Relaxed structures: Ca2SnO4

In Ca2SnO4, every Ca atom was replaced by Sr or Ba. Each began in the structure of Ca2SnO4, and the atoms and the lattice relaxed within its symmetry.

Ca2SnO4 (Pbam), relaxed in r2SCAN+D3(BJ):
{"group": "Pbam", "cell": {"a": 5.725, "b": 9.666, "c": 3.256}, "sites": [["Ca", "4g", 0.0705, 0.3185, 0], ["O", "4g", 0.2279, 0.0484, 0], ["O", "4h", 0.1358, 0.8067, 0.5], ["Sn", "2b", 0, 0, 0.5]]}

Sr2SnO4 (Pbam), relaxed in r2SCAN:
{"group": "Pbam", "cell": {"a": 6.088, "b": 10.099, "c": 3.371}, "sites": [["O", "4g", 0.2133, 0.05, 0], ["O", "4h", 0.129, 0.8154, 0.5], ["Sn", "2b", 0, 0, 0.5], ["Sr", "4g", 0.0705, 0.3198, 0]]}

Sr2SnO4 (Pbam), relaxed in PBEsol:
{"group": "Pbam", "cell": {"a": 6.061, "b": 10.035, "c": 3.37}, "sites": [["O", "4g", 0.2153, 0.0503, 0], ["O", "4h", 0.1297, 0.8134, 0.5], ["Sn", "2b", 0, 0, 0.5], ["Sr", "4g", 0.0714, 0.3197, 0]]}

Ba2SnO4 (Pbam), relaxed in r2SCAN:
{"group": "Pbam", "cell": {"a": 6.468, "b": 10.576, "c": 3.449}, "sites": [["Ba", "4g", 0.0646, 0.3231, 0], ["O", "4g", 0.1977, 0.0511, 0], ["O", "4h", 0.1243, 0.8242, 0.5], ["Sn", "2b", 0, 0, 0.5]]}

Ba2SnO4 (Pbam), relaxed in PBEsol:
{"group": "Pbam", "cell": {"a": 6.415, "b": 10.505, "c": 3.442}, "sites": [["Ba", "4g", 0.0651, 0.3231, 0], ["O", "4g", 0.2003, 0.0514, 0], ["O", "4h", 0.1249, 0.822, 0.5], ["Sn", "2b", 0, 0, 0.5]]}

Ba2SnO4 (Pbam), relaxed in r2SCAN+D3(BJ):
{"group": "Pbam", "cell": {"a": 6.449, "b": 10.536, "c": 3.436}, "sites": [["Ba", "4g", 0.0639, 0.3236, 0], ["O", "4g", 0.1978, 0.0514, 0], ["O", "4h", 0.1249, 0.8239, 0.5], ["Sn", "2b", 0, 0, 0.5]]}

Sr2SnO4 (Pbam), held on the lattice of Ca2SnO4, relaxed in r2SCAN:
{"group": "Pbam", "cell": {"a": 5.745, "b": 9.713, "c": 3.266}, "sites": [["O", "4g", 0.2183, 0.0502, 0], ["O", "4h", 0.1302, 0.8115, 0.5], ["Sn", "2b", 0, 0, 0.5], ["Sr", "4g", 0.0689, 0.3227, 0]]}

Sr2SnO4 (Pbam), held on the lattice of Ca2SnO4, relaxed in PBEsol:
{"group": "Pbam", "cell": {"a": 5.729, "b": 9.665, "c": 3.264}, "sites": [["O", "4g", 0.2201, 0.0507, 0], ["O", "4h", 0.1305, 0.8096, 0.5], ["Sn", "2b", 0, 0, 0.5], ["Sr", "4g", 0.0703, 0.3226, 0]]}
